Monoclinic Ta2TiRuO8 from first principles

This crystal was derived from Nb2TiRuO8 (P2/m; itself made from RuO2 by substitution) by replacing Nb by Ta.

How was it computed?
VASP relaxed the cell in PBE, with PBE PAW potentials (O, Ti_sv, Ru_pv, Ta_pv), a 520 eV cutoff, Gaussian smearing of 0.1 eV. A copy was also relaxed with the machine-learned potential SevenNet-l3i5.

Computing times, on virtual CPUs of a shared server
Method | k-points | One run
PBE (VASP) | 7×11×4 | 1.8 min on 8 CPUs
TPSS (VASP) | 7×11×4 | 5.1 min on 6 CPUs
SevenNet-l3i5 | n/a | 1.1 s on 1 CPU
One run is the wall time to compute the 12-atom cell from scratch, at fixed geometry with those k-points, plus any analysis of its bands, orbitals and charges, which differs between methods.

The density of states is a broadened average over interpolated bands, and can be 20% or more from the value at the Fermi level itself.

Where are the atoms?
The crystal is monoclinic, P2/m (No. 10), with a = 4.734 Å, b = 3.044 Å, c = 9.567 Å, β = 90.5°. Its sites are O 2n (0.211, 1/2, 0.603), 2n (0.190, 1/2, 0.095), 2m (0.296, 0, 0.342), 2m (0.695, 0, 0.148); Ti 1a (0, 0, 0); Ta 2n (0.503, 1/2, 0.253); Ru 1c (0, 0, 1/2).

What does the calculation predict?
Method | Formation energy (eV/atom) | Volume per atom (Å³) | Bulk modulus (GPa) | Density of states within 0.4 eV of E_F (states/eV per atom)
PBE | −2.414 | 11.49 | n/a | 0.47
SevenNet-l3i5 | n/a | 11.51 | 228 | n/a

It has no band gap in PBE, and the states at the Fermi level are mainly Ru d and Ti d.

What is known of its stability?
At 0 K, SevenNet-l3i5 finds no imaginary vibration in a supercell of 48 atoms.